Crystal record: Ta2MoCN2 (Pm)

The starting structure is that of TaN (P-62m), with 1/3 of the N replaced by C and 1/3 of the Ta replaced by Mo in one ordered arrangement.

The geometry is from r2SCAN (500 eV cutoff) under symmetry constraints. Values from PBEsol follow a separate relaxation.

Computing times, on virtual CPUs of a shared AMD EPYC server
Method | k-points | One run
r2SCAN | 8×13×8 | 1.8 min on 1 CPU
PBEsol | 8×13×8 | 65 s on 1 CPU
r2SCAN+D3(BJ) | 8×13×8 | 63 s on 1 CPU
HSE06 | 7×11×7 | 68 s on 4 CPUs
HISS | 7×11×7 | 79 s on 4 CPUs
PBEsol+DMFT (w2dynamics) | 12×8×8 | not given
One run is the wall time to compute the 6-atom cell from scratch, at fixed geometry with those k-points, plus any analysis of its bands, orbitals and charges, which differs between methods. DMFT's k-points and times are for primitive cells, which can have fewer atoms, and one run covers its bands and all the iterations of its loop.

The formation energy's elemental references include diamond-cubic C. The plasma energy is the unscreened one, from the bands' slopes on the Fermi surface, which was sampled on a fine grid of its own, and not on the k-mesh. It is not the plasmon's energy, which is shifted by transitions between bands. Among metals that have been measured, Drude fits to optical data mostly come within 10% of such values for simple and noble metals. They are up to about 40% lower for transition metals and their compounds, and lower still for strongly correlated ones. The mean over directions is a root mean square. Spin-orbit coupling can matter with Ta: in tests on metals with 5d elements, it lowered the plasma energy by 5% typically and 17% at most. The resistivity is only the part that phonons cause in a perfect, ordered crystal, by the Boltzmann equation with harmonic phonons and no thermal expansion. In tests, half of 74 compounds measured 1.1 to 2 times r2SCAN's value, or 1.2 to 2.1 times PBEsol's, in part from their defects. A quarter measured more, carbides often several times as much, and a few about a third less than was computed. Spin-orbit coupling is left out, and can matter with Ta: in tests with Ta, W, Re, Ir and Pt, leaving it out put the resistivity 4 to 36% low. The mean over directions is the inverse of the mean conductivity, and is near a polycrystal's value.

The crystal is monoclinic (Pm). Its primitive cell in fractional coordinates:
a, b, c = 5.224, 2.887, 5.167 Å; α, β, γ = 90°, 119.41°, 90°
C 0.9946 0 0.3905
N 0.3909 0 0.0017
N 0.6106 0 0.613
Mo 0.6713 0.5 0.3354
Ta 0.9999 0 0.9936
Ta 0.3327 0.5 0.6658

Method | Formation energy (eV/atom) | Volume per atom (Å³) | Resistivity from phonons at 300 K (mean over directions), in μΩ cm | Drude plasma energy (mean over directions), in eV
r2SCAN | −0.781 | 11.31 | 19.3 | 3.18
PBEsol | −0.767 | 11.13 | 19.6 | 3.24

It has no band gap in r2SCAN, and the states at the Fermi level are mainly Mo d and Ta d. It has none in HSE06 or HISS either. The machine-learned potential MACE-MPA-0 disagrees on the formation energy, giving −0.545 eV/atom. Dynamical mean-field theory (PBEsol+DMFT in w2dynamics; U = 3.7 eV and J = 0.53 eV on Mo d; a static U of 6 eV on N p) describes the paramagnet at 600 K. Such results depend on U and J, and some true Mott insulators stay metals. The paramagnet is a Fermi liquid. It has a mass enhancement of 1.0 and no large unscreened d moment.

At 0 K, r2SCAN finds no imaginary vibration in a supercell of 120 atoms.